Relaxed structures: CaH2O2

One point defect at a time was put into CaH2O2: Ca vacancy; Ca interstitial. The perfect cell has 45 atoms. Its lattice was held, and the atoms relaxed.

CaH2O2 (P-3m1), relaxed in r2SCAN+D3(BJ) (our DFT code):
{"group": "P-3m1", "cell": {"a": 3.567, "c": 4.766}, "sites": [["Ca", "1a", 0, 0, 0], ["H", "2d", "1/3", "2/3", 0.5581], ["O", "2d", "1/3", "2/3", 0.76]]}

CaH2O2 (P-3m1), relaxed in LDA (CP2K):
{"group": "P-3m1", "cell": {"a": 3.521, "c": 4.638}, "sites": [["Ca", "1a", 0, 0, 0], ["H", "2d", "1/3", "2/3", 0.543], ["O", "2d", "1/3", "2/3", 0.7542]]}

A neutral Ca vacancy in CaH2O2 (P-3m1), 45-atom cell, spin-polarized, relaxed in r2SCAN+D3(BJ) (our DFT code):
{"group": "R-3m", "cell": {"a": 10.701, "c": 14.298}, "sites": [["Ca", "6c", 0, 0, 0.3369], ["Ca", "18f", 0, 0.3331, 0], ["H", "18h", 0.0971, 0.5486, 0.1462], ["H", "18h", 0.1012, 0.2024, 0.1482], ["H", "18h", 0.1056, 0.5528, 0.4807], ["O", "18h", 0.0762, 0.5381, 0.7576], ["O", "18h", 0.1099, 0.2199, 0.747], ["O", "18h", 0.1111, 0.2221, 0.4125]]}

A neutral Ca vacancy in CaH2O2 (P-3m1), 45-atom cell, spin-polarized, relaxed in rVV10 (our DFT code):
{"group": "R-3m", "cell": {"a": 10.799, "c": 14.408}, "sites": [["Ca", "6c", 0, 0, 0.3373], ["Ca", "18f", 0, 0.3325, 0], ["H", "18h", 0.0933, 0.5466, 0.1462], ["H", "18h", 0.1, 0.1999, 0.1468], ["H", "18h", 0.1056, 0.5528, 0.4809], ["O", "18h", 0.074, 0.537, 0.7579], ["O", "18h", 0.1099, 0.2198, 0.7469], ["O", "18h", 0.1111, 0.2222, 0.4125]]}

A neutral Ca interstitial in CaH2O2 (P-3m1), 45-atom cell, relaxed in r2SCAN+D3(BJ) (our DFT code):
46
Lattice="3.3899 5.3506 -4.5572 -3.3899 5.3506 4.5572 5.8584 0 5.1544" pbc="T T T"
H 2.122 4.294 -1.975
H 2.083 6.605 -1.954
H 4.737 5.461 -1.556
O 2.261 3.731 -1.196
O 2.223 6.958 -1.061
O 5.217 5.316 -0.732
Ca 3.131 1.956 0.02
Ca 3.034 5.414 0.379
Ca 6.102 3.651 0.752
O 0.949 2.062 1.13
O 0.823 5.387 1.153
O 0.96 9.034 1.195
O 3.985 7.113 1.512
O 3.904 3.638 1.588
O 7.106 5.496 1.766
H 1.414 1.894 1.959
H 0.541 5.82 1.967
H 0.458 8.883 2.013
Ca 3.119 9.141 2.198
H 4.041 3.085 2.374
H 4.415 6.957 2.369
H 6.516 5.705 2.509
H -1.622 5.81 2.574
Ca -0.341 3.592 2.758
H 2.318 3.844 2.939
H 5.511 1.687 3.042
H 4.485 5.157 2.993
H 2.249 6.912 2.987
H 5.313 9.1 3.346
O -1.231 5.61 3.441
O 4.915 1.88 3.786
O 1.818 3.702 3.76
O 4.849 5.528 3.809
O 1.954 7.339 3.8
O 4.521 9.144 4.1
Ca 5.92 3.724 4.801
Ca 5.869 7.332 4.917
Ca 2.766 1.929 4.976
Ca 5.859 0.104 5.139
Ca 2.771 5.396 5.19
O 4.116 3.595 6.014
O 0.566 5.77 6.02
O 3.782 7.197 6.315
H 3.314 3.583 6.76
H 0.692 6.13 6.912
H 4.149 7.599 7.116

A neutral Ca interstitial in CaH2O2 (P-3m1), 45-atom cell, relaxed in rVV10 (our DFT code):
46
Lattice="3.4203 5.3994 -4.5917 -3.4203 5.3994 4.5917 5.9123 0 5.1943" pbc="T T T"
H 2.14 4.302 -1.953
H 2.108 6.762 -1.924
H 4.86 5.596 -1.582
O 2.218 3.754 -1.141
O 2.187 7.182 -1.037
O 5.301 5.316 -0.748
Ca -0.018 0.142 0.115
Ca 3.136 1.942 0.059
Ca 3.084 5.507 0.355
Ca 6.192 3.723 0.73
O 0.923 2.134 1.146
O 0.799 5.358 1.131
O 0.872 9.069 1.239
O 4.005 3.692 1.55
O 4.187 7.266 1.459
O 7.179 5.581 1.742
H 0.841 5.924 1.94
H 1.304 1.793 1.987
H 0.381 8.937 2.084
Ca 3.004 9.125 2.166
H 4.092 3.148 2.363
H 4.453 6.959 2.358
H 6.596 5.755 2.513
H -1.642 5.894 2.635
Ca -0.2 3.726 2.826
H 2.42 3.908 2.906
H 4.552 5.179 3.019
H 5.545 1.702 3.073
H 1.966 6.927 3.052
H 5.321 9.34 3.292
O -1.382 5.586 3.534
O 4.952 1.872 3.838
O 1.932 3.784 3.752
O 4.912 5.556 3.852
O 1.999 7.489 3.865
O 4.699 9.192 4.052
Ca 2.816 1.907 4.865
Ca 5.94 3.723 4.867
Ca 2.808 5.513 5.134
Ca 5.908 7.334 5.055
O 0.622 5.666 6.034
O 4.013 3.656 6.134
O 3.801 7.291 6.342
H 3.4 3.477 6.896
H 0.703 6.082 6.924
H 4.165 7.674 7.17

A neutral Ca interstitial in CaH2O2 (P-3m1), 45-atom cell, relaxed in LDA (CP2K):
46
Lattice="3.3419 5.2818 -4.4316 -3.3419 5.2818 4.4316 5.7873 0 5.0211" pbc="T T T"
H 2.008 4.334 -2.003
H 1.976 6.452 -1.954
H 4.65 5.385 -1.523
O 2.237 3.667 -1.288
O 2.175 6.83 -1.054
O 5.133 5.236 -0.683
Ca 3.116 1.947 0.003
Ca 2.966 5.324 0.386
Ca 6.015 3.602 0.745
O 0.957 2.054 1.082
O 0.78 5.318 1.116
O 0.933 8.951 1.175
O 3.862 6.989 1.553
O 3.849 3.609 1.674
O 7.007 5.415 1.827
H 1.431 1.892 1.925
H 0.448 5.695 1.961
H 0.373 8.838 1.99
Ca 3.085 9.062 2.113
H 4.078 2.945 2.392
H -1.553 5.894 2.427
H 4.285 6.678 2.402
H 6.282 5.566 2.505
Ca -0.331 3.519 2.707
H 2.379 3.724 2.834
H 5.603 1.725 2.909
H 4.396 4.893 2.873
H 2.33 6.894 2.854
H 5.258 8.958 3.233
O -1.174 5.56 3.289
O 4.873 1.865 3.584
O 1.816 3.623 3.649
O 4.823 5.452 3.584
O 1.962 7.239 3.703
O 4.478 9.032 4.004
Ca 5.857 3.676 4.663
Ca 5.814 7.23 4.812
Ca 2.693 1.892 4.893
Ca 5.815 0.125 4.98
Ca 2.725 5.337 5.025
O 4.065 3.547 5.847
O 0.586 5.746 5.884
O 3.711 7.107 6.263
H 3.254 3.545 6.591
H 0.777 6.134 6.784
H 4.138 7.676 6.967
